Computed properties of Ag2ZnSiSe2S2 (Pc)

Ag2ZnSiSe2S2 was built from Ag2ZnSiS4 (Pmn21) by replacing 50% of the S by Se in an ordered pattern.

Method
r2SCAN: meta-GGA DFT (our DFT code), gave the structure
HSE06: hybrid DFT (VASP), at the r2SCAN geometry
PBEsol: plane-wave DFT (our DFT code), relaxed for itself

Computing times, on virtual CPUs of a shared AMD EPYC server
Method | k-points | One run
r2SCAN (our DFT code) | 3×4×4 | 2.4 min on 1 CPU
PBEsol (our DFT code) | 3×4×4 | 71 s on 1 CPU
SCAN (VASP) | 3×4×4 | not given
HSE06 (VASP) | 2×2×2 | not given
DD-RSH-CAM (our DFT code) | 2×2×2 | 1.9 min on 1 CPU
One run is the wall time to compute the 16-atom cell from scratch, at fixed geometry with those k-points, plus any analysis of its bands, orbitals and charges, which differs between methods. One run of DD-RSH-CAM (our DFT code) leaves out the run for its permittivity.

The formation energy's elemental references include the S8 molecule.

Structure
The crystal is monoclinic, Pc (No. 7), with a = 6.600 Å, b = 7.203 Å, c = 10.006 Å, β = 131.1°. Its sites are Si 2a (0.007, 0.336, 0.4953); Se 2a (0.152, 0.622, 0.4981), 2a (0.356, 0.171, 0.7407); S 2a (0.688, 0.351, 0.4999), 2a (0.871, 0.186, 0.2624); Zn 2a (0.534, 0.363, 0.0055); Ag 2a (0.247, 0.179, 0.2597), 2a (0.751, 0.156, 0.7383).

Properties
Property | Method and value
Band gap (eV) | r2SCAN gives 1.45, HSE06 gives 2.11, PBEsol gives 0.90
Formation energy (eV/atom) | r2SCAN gives −0.535, PBEsol gives −0.421
Volume per atom (Å³) | r2SCAN gives 22.40, PBEsol gives 21.73
Mean static permittivity | r2SCAN gives 9.1
Bulk modulus (GPa) | PBEsol gives 65
Harmonic-mean electron mass (m_e) | r2SCAN gives 0.183

In r2SCAN the gap is nearly direct; the valence edge is mainly Se p and S p. mBEEF in the program VASP has no result, as its relaxation didn't settle in 14 steps.

Stability
At 0 K, r2SCAN finds no imaginary vibration at the zone centre.